Monoclinic BaAg2SnS2Se2 from first principles

The starting structure is a calculated one from the Open Quantum Materials Database.

Method
The geometry is from HSE06 (our DFT code, 420 eV cutoff) under symmetry constraints. Values from r2SCAN (our DFT code) and the machine-learned potential PET-OMat-S+D3(BJ) follow a separate relaxation.

Computing times, on virtual CPUs of a shared AMD EPYC server
Method | k-points | One run
HSE06 (our DFT code) | 3×3×3 | 2.3 min on 1 CPU
r2SCAN (our DFT code) | 5×5×5 | 2.5 min on 1 CPU
LAK (VASP) | 5×5×5 | not given
TM (VASP) | 5×5×5 | not given
DD-PBE0 (our DFT code) | 3×3×3 | 67 s on 1 CPU
PET-OMat-S+D3(BJ) | n/a | under 1 s on 1 CPU
One run is the wall time to compute the 8-atom cell from scratch, at fixed geometry with those k-points, plus any analysis of its bands, orbitals and charges, which differs between methods. One run of DD-PBE0 (our DFT code) leaves out the run for its permittivity. Semilocal runs correct the energies, forces and stresses of HSE06 (our DFT code) for a coarse k-mesh, and a single run's time leaves them out.

The formation energy's elemental references include the S8 molecule. The HSE06 k-mesh is coarse, which can put its gap about 0.05 eV off.

Structure
The crystal is monoclinic (C2). Its primitive cell in POSCAR format:
BaAg2SnS2Se2
1.0
2.4198 -6.1347 0.0164
6.5947 0.0218 0.0164
-3.7179 2.5212 5.3683
S Se Ag Sn Ba
2 2 2 1 1
Direct
0.9765 0.3617 0.8695
0.6383 0.0235 0.1305
0.3603 0.9819 0.4643
0.0181 0.6397 0.5357
0.1931 0.187 0.1742
0.813 0.8069 0.8258
0.9874 0.0126 0.5
0.5058 0.4942 0

Properties
Property | HSE06 | r2SCAN | PET-OMat-S+D3(BJ)
Band gap (eV) | 1.19 | 0.65 | n/a
Formation energy (eV/atom) | −0.879 | −0.910 | −0.786
Volume per atom (Å³) | 27.25 | 26.99 | 26.12
Bulk modulus (GPa) | n/a | n/a | 38
Harmonic-mean electron mass (m_e) | n/a | 0.292 | n/a
Harmonic-mean hole mass (m_e) | n/a | 0.42 | n/a

In HSE06 the gap is indirect. PBEsol in our DFT code disagrees on the band gap, giving 0.08 eV. LDA in the program VASP disagrees on the band gap, giving 0.16 eV.

Stability
At 0 K, HSE06 finds no imaginary vibration at the zone centre.